RuTeSe (P2/m)

RuTeSe was built from FeTeSe (P2/m) by replacing Fe by Ru.

Method
r2SCAN: meta-GGA DFT (VASP), gave the structure
HSE06: hybrid DFT (VASP), at the r2SCAN geometry
PBEsol: plane-wave DFT (GPAW), relaxed for itself
RPA@r2SCAN: random-phase approximation (VASP), at the r2SCAN geometry

Computing times, on virtual CPUs of a shared Intel Xeon server
Method | k-points | One run
r2SCAN (VASP) | 7×9×6 | not given
r2SCAN (GPAW) | 7×9×6 | 4.6 min on 8 CPUs
PBEsol (GPAW) | 7×9×6 | 2.6 min on 4 CPUs
SCAN+rVV10 (VASP) | 7×9×6 | not given
LAK (VASP) | 7×9×6 | not given
HSE06 (VASP) | 6×8×6 | not given
HSEsol (VASP) | 4×5×3 | not given
RPA@r2SCAN (VASP) | n/a | not given
One run is the wall time to compute the 6-atom cell from scratch, at fixed geometry with those k-points, plus any analysis of its bands, orbitals and charges, which differs between methods. HSE06 (VASP) takes its exact exchange from every second k-point along each axis. The RPA's time for a cell covers about twenty starts of its program, on the primitive cell and several k-meshes, which count as one run.

Spin-orbit coupling is left out of the properties listed below, though the crystal holds Te. The RPA's numerical error is about 5 meV per atom in a crystal with a clear gap and 15 in one without, or at times three times that, so it doesn't resolve smaller differences.

Structure
The crystal is monoclinic (P2/m). Its primitive cell in JSON:
{"lattice_angstrom": [[5.1618, 0.0, 0.0035], [0.0, 3.9136, 0.0], [-0.328, 0.0, 6.2264]], "species": ["Ru", "Ru", "Se", "Se", "Te", "Te"], "fractional": [[0.0, 0.0, 0.0], [0.5, 0.5, 0.5], [0.28, 0.5, 0.1311], [0.72, 0.5, 0.8689], [0.2215, 0.0, 0.6368], [0.7785, 0.0, 0.3632]]}

Properties
Method | Band gap (eV) | Formation energy (eV/atom) | Volume per atom (Å³)
r2SCAN | 0.04 | −0.384 | 20.96
HSE06 | 0.51 | n/a | n/a
PBEsol | 0.00 | −0.350 | 20.32
RPA@r2SCAN | n/a | −0.377 | n/a

Stability
At 0 K, the machine-learned potential PET-OMat-S finds no imaginary vibration in a supercell of 48 atoms.